Au2Cu2SnSb (R3m)

Au2Cu2SnSb was built from Au2In2SnSb (R3m; itself made from AuIn2 by substitution) by replacing In by Cu.

We optimised the atoms and lattice with plane-wave r2SCAN, keeping the symmetry. For comparison we relaxed it with the hybrid HSE06.

Computing times, on virtual CPUs of a shared AMD EPYC server
Method | k-points | One run
r2SCAN | 9×9×9 | 1.9 min on 1 CPU
r2SCAN+SOC | 9×9×9 | 2.1 min on 2 CPUs
HSE06 | 7×7×7 | 82 s on 6 CPUs
One run is the wall time to compute the 6-atom cell from scratch, at fixed geometry with those k-points, plus any analysis of its bands, orbitals and charges, which differs between methods.

A machine-learned potential finds that this structure, once disturbed, distorts and gains at least 43 meV per atom. The plasma energy is the unscreened one, from the bands' slopes on the Fermi surface, which was sampled on a fine grid of its own, and not on the k-mesh. It is not the plasmon's energy, which is shifted by transitions between bands. Among metals that have been measured, Drude fits to optical data mostly come within 10% of such values for simple and noble metals. They are up to about 40% lower for transition metals and their compounds, and lower still for strongly correlated ones. The mean over directions is a root mean square. Spin-orbit coupling can matter with Au: in tests on metals with 5d elements, it lowered the plasma energy by 5% typically and 17% at most. The product ρλ of resistivity and mean free path follows from the Fermi surface alone, which was sampled on a fine grid of its own, and not on the k-mesh. It assumes one mean free path λ for all electrons, and gives neither ρ nor λ by itself. The smaller it is, the less resistivity a thin film's or wire's surfaces add. As a guide to real films it is rough: among metals that have been measured, fits to resistivity against thickness match it for some, and are larger for most, at times tenfold. The mean over directions is a harmonic one, and can be far from the value in any one direction: here the values in the basal plane and along c differ by a factor of up to 1.6. Spin-orbit coupling can matter with Au: in tests on W and Pt, it raised ρλ by 10 to 25%. HSE06 tends to make a metal's bands too wide and its moments too large, so a GGA is often nearer to measurement.

The crystal is trigonal (R3m). Its primitive cell in POSCAR format:
Au2Cu2SnSb
1.0
-4.0875 0 0
2.0438 -3.5399 0
2.0438 1.18 8.3134
Cu Sn Sb Au
2 1 1 2
Direct
0.235 0.1175 0.3525
0.7664 0.8832 0.6496
0.7846 0.3923 0.1769
0.2137 0.6069 0.8206
0.0017 0.0009 0.0026
0.9986 0.4993 0.4978

At 0 K, PBEsol in a DFT program finds no imaginary vibration at the zone centre, though the machine-learned potential PET-OMAD-S finds almost no stiffness against one strain. In r2SCAN it is unstable against its elements.

Method | Formation energy (eV/atom) | Volume per atom (Å³) | Drude plasma energy (mean over directions), in eV | Resistivity times mean free path, ρλ (mean over directions), in 10⁻¹⁶ Ω m²
r2SCAN | 0.087 | 20.05 | 5.52 | 14.4
HSE06 | 0.043 | 20.39 | n/a | n/a

It has no band gap in r2SCAN. It has none in HSE06 either.